Relaxed structures: PdGa

In PdGa, one Ga atom in 16 was replaced by Al or Sn. All runs used one cell of 32 atoms, in which the atoms and the lattice relaxed.

PdGa (P213), relaxed in r2SCAN:
{"group": "P2_13", "cell": {"a": 4.904}, "sites": [["Ga", "4a", 0.093, 0.093, 0.093], ["Pd", "4a", 0.1077, 0.6077, 0.8923]]}

PdGa (P213), relaxed in HISS:
{"group": "P2_13", "cell": {"a": 4.893}, "sites": [["Ga", "4a", 0.0926, 0.0926, 0.0926], ["Pd", "4a", 0.1087, 0.6087, 0.8913]]}

PdGa (P213), relaxed in HSE06:
{"group": "P2_13", "cell": {"a": 4.911}, "sites": [["Ga", "4a", 0.0925, 0.0925, 0.0925], ["Pd", "4a", 0.1086, 0.6086, 0.8914]]}

Al substituting for Ga in PdGa (P213), 1 in 16, relaxed in r2SCAN:
{"group": "R3", "cell": {"a": 13.862, "c": 8.489}, "sites": [["Al", "3a", 0, 0, 0.6556], ["Ga", "9b", 0.0519, 0.1971, 0.4485], ["Ga", "9b", 0.052, 0.6976, 0.4481], ["Ga", "9b", 0.1358, 0.0214, 0.1136], ["Ga", "9b", 0.1456, 0.4484, 0.447], ["Ga", "9b", 0.1668, 0.8331, 0.9906], ["Pd", "3a", 0, 0, 0.3571], ["Pd", "9b", 0.0118, 0.8815, 0.8795], ["Pd", "9b", 0.0118, 0.3806, 0.8811], ["Pd", "9b", 0.0362, 0.8219, 0.2144], ["Pd", "9b", 0.1666, 0.8328, 0.691], ["Pd", "9b", 0.1793, 0.714, 0.2153]]}

Al substituting for Ga in PdGa (P213), 1 in 16, relaxed in PBEsol:
{"group": "R3", "cell": {"a": 13.795, "c": 8.45}, "sites": [["Al", "3a", 0, 0, 0.6557], ["Ga", "9b", 0.0519, 0.1974, 0.4482], ["Ga", "9b", 0.052, 0.6977, 0.4481], ["Ga", "9b", 0.1357, 0.0213, 0.1138], ["Ga", "9b", 0.1456, 0.4482, 0.4474], ["Ga", "9b", 0.1667, 0.8331, 0.9904], ["Pd", "3a", 0, 0, 0.3569], ["Pd", "9b", 0.012, 0.8816, 0.8798], ["Pd", "9b", 0.0121, 0.3808, 0.8812], ["Pd", "9b", 0.036, 0.8216, 0.2145], ["Pd", "9b", 0.1666, 0.833, 0.6905], ["Pd", "9b", 0.1795, 0.7141, 0.2153]]}

Al substituting for Ga in PdGa (P213), 1 in 16, relaxed in HISS:
{"group": "R3", "cell": {"a": 13.829, "c": 8.471}, "sites": [["Al", "3a", 0, 0, 0.6565], ["Ga", "9b", 0.0521, 0.1972, 0.448], ["Ga", "9b", 0.0522, 0.6975, 0.4479], ["Ga", "9b", 0.1358, 0.0216, 0.1134], ["Ga", "9b", 0.1452, 0.4479, 0.4471], ["Ga", "9b", 0.1668, 0.8331, 0.9911], ["Pd", "3a", 0, 0, 0.3589], ["Pd", "9b", 0.0112, 0.8813, 0.8792], ["Pd", "9b", 0.0112, 0.3804, 0.8807], ["Pd", "9b", 0.0364, 0.8225, 0.214], ["Pd", "9b", 0.1665, 0.8329, 0.692], ["Pd", "9b", 0.1787, 0.7137, 0.215]]}

Al substituting for Ga in PdGa (P213), 1 in 16, relaxed in HSE06:
{"group": "R3", "cell": {"a": 13.88, "c": 8.5}, "sites": [["Al", "3a", 0, 0, 0.6565], ["Ga", "9b", 0.0521, 0.1972, 0.448], ["Ga", "9b", 0.0522, 0.6975, 0.4479], ["Ga", "9b", 0.1358, 0.0217, 0.1134], ["Ga", "9b", 0.1451, 0.4479, 0.447], ["Ga", "9b", 0.1667, 0.8331, 0.9911], ["Pd", "3a", 0, 0, 0.3591], ["Pd", "9b", 0.0112, 0.8814, 0.8789], ["Pd", "9b", 0.0112, 0.3804, 0.8807], ["Pd", "9b", 0.0364, 0.8225, 0.214], ["Pd", "9b", 0.1665, 0.8329, 0.6919], ["Pd", "9b", 0.1788, 0.7136, 0.2151]]}

Sn substituting for Ga in PdGa (P213), 1 in 16, relaxed in r2SCAN:
{"group": "R3", "cell": {"a": 13.92, "c": 8.569}, "sites": [["Ga", "9b", 0, 0.4992, 0.6567], ["Ga", "9b", 0.0521, 0.6974, 0.446], ["Ga", "9b", 0.0544, 0.2002, 0.443], ["Ga", "9b", 0.1379, 0.0216, 0.1152], ["Ga", "9b", 0.1437, 0.4444, 0.4516], ["Pd", "3a", 0, 0, 0.3477], ["Pd", "9b", 0.0021, 0.5004, 0.3595], ["Pd", "9b", 0.0099, 0.381, 0.881], ["Pd", "9b", 0.0102, 0.8768, 0.8873], ["Pd", "9b", 0.0356, 0.8214, 0.2131], ["Pd", "9b", 0.176, 0.7147, 0.2118], ["Sn", "3a", 0, 0, 0.6566]]}

Sn substituting for Ga in PdGa (P213), 1 in 16, relaxed in PBEsol:
{"group": "R3", "cell": {"a": 13.849, "c": 8.527}, "sites": [["Ga", "9b", 0.0519, 0.6974, 0.4461], ["Ga", "9b", 0.0543, 0.2001, 0.4434], ["Ga", "9b", 0.1377, 0.0215, 0.1151], ["Ga", "9b", 0.1439, 0.4447, 0.4514], ["Ga", "9b", 0.1659, 0.3334, 0.9897], ["Pd", "3a", 0, 0, 0.3477], ["Pd", "9b", 0.0021, 0.5005, 0.3587], ["Pd", "9b", 0.0104, 0.3812, 0.8811], ["Pd", "9b", 0.0107, 0.8771, 0.8875], ["Pd", "9b", 0.0355, 0.8211, 0.2133], ["Pd", "9b", 0.1765, 0.715, 0.2121], ["Sn", "3a", 0, 0, 0.6567]]}

Sn substituting for Ga in PdGa (P213), 1 in 16, relaxed in HISS:
{"group": "R3", "cell": {"a": 13.887, "c": 8.545}, "sites": [["Ga", "9b", 0.0001, 0.4994, 0.6573], ["Ga", "9b", 0.0521, 0.6972, 0.446], ["Ga", "9b", 0.0546, 0.2002, 0.4429], ["Ga", "9b", 0.1378, 0.022, 0.1152], ["Ga", "9b", 0.1434, 0.4444, 0.4512], ["Pd", "3a", 0, 0, 0.3497], ["Pd", "9b", 0.0019, 0.5004, 0.3605], ["Pd", "9b", 0.0094, 0.8767, 0.8863], ["Pd", "9b", 0.0094, 0.3806, 0.8807], ["Pd", "9b", 0.0361, 0.8221, 0.2127], ["Pd", "9b", 0.1758, 0.7141, 0.2118], ["Sn", "3a", 0, 0, 0.657]]}

Sn substituting for Ga in PdGa (P213), 1 in 16, relaxed in HSE06:
{"group": "R3", "cell": {"a": 13.938, "c": 8.577}, "sites": [["Ga", "9b", 0.0001, 0.4994, 0.6573], ["Ga", "9b", 0.0521, 0.6971, 0.4459], ["Ga", "9b", 0.0546, 0.2001, 0.443], ["Ga", "9b", 0.1378, 0.022, 0.1152], ["Ga", "9b", 0.1433, 0.4444, 0.4511], ["Pd", "3a", 0, 0, 0.3496], ["Pd", "9b", 0.0019, 0.5004, 0.3605], ["Pd", "9b", 0.0094, 0.8766, 0.8864], ["Pd", "9b", 0.0094, 0.3807, 0.8807], ["Pd", "9b", 0.0361, 0.8221, 0.2127], ["Pd", "9b", 0.1757, 0.7141, 0.2118], ["Sn", "3a", 0, 0, 0.6572]]}
